Computed properties of YScCu2 (Fm-3m)

This crystal was built from YCu (Pm-3m) by replacing 50% of the Y by Sc in an ordered pattern.

PBEsol: plane-wave DFT (VASP), gave the structure
PET-OMAD-S: machine-learned potential, relaxed for itself

Computing times, on virtual CPUs of a shared server
Method | k-points | One run
PBEsol (VASP) | 11×11×11 | 68 s on 1 CPU
r2SCAN (VASP) | 11×11×11 | 3.2 min on 1 CPU
PET-OMAD-S | n/a | under 1 s on 1 CPU
One run is the wall time to compute the 4-atom cell from scratch, at fixed geometry with those k-points, plus any analysis of its bands, orbitals and charges, which differs between methods.

The thermal expansion is from quasi-harmonic theory to first order, for the perfect crystal. Against 85 measured crystals, PBEsol's mean coefficient was typically 8% off in insulators and 12% in metals, mostly too low, and one time in ten a quarter off or more. The phonons were computed in supercells, with k-meshes of their own and a smearing of 0.3 eV. The learned potential's expansion is only a rough guide: typically 10% off PBEsol's, and at times a third or more. A metal's electrons add a small part, which the learned potential leaves out. The heat capacity is that of harmonic phonons and any free electrons at the static lattice, with the work of expansion. Against 97 measured crystals, PBEsol's heat capacity was typically 1.5% off, and one time in ten 5% or more.

The crystal is cubic (Fm-3m). Its primitive cell in POSCAR format:
YScCu2
1.0
3.3238 0 3.3238
0 3.3238 3.3238
-3.3238 0 3.3238
Cu Sc Y
2 1 1
Direct
0.25 0.5 0.75
0.75 0.5 0.25
0 0 0
0.5 0 0.5

Formation energy (eV/atom): PBEsol gives −0.221, PET-OMAD-S gives −0.228
Volume per atom (Å³): PBEsol gives 18.36, PET-OMAD-S gives 18.35
Mean linear thermal expansion coefficient at 300 K (10⁻⁶/K): PBEsol gives 13.7, PET-OMAD-S gives 13.7
Heat capacity at constant pressure at 300 K (J/(K·mol of atoms)): PBEsol gives 25.1, PET-OMAD-S gives 24.6

It has no band gap in PBEsol. In Quantum ESPRESSO, PBEsol gives a mean linear thermal expansion coefficient at 300 K of 12.6 × 10⁻⁶/K.

At 0 K, PBEsol finds no imaginary vibration at the zone centre. Its PBEsol energy of mixing from YCu and ScCu in the Pm-3m structure is +22 meV/atom.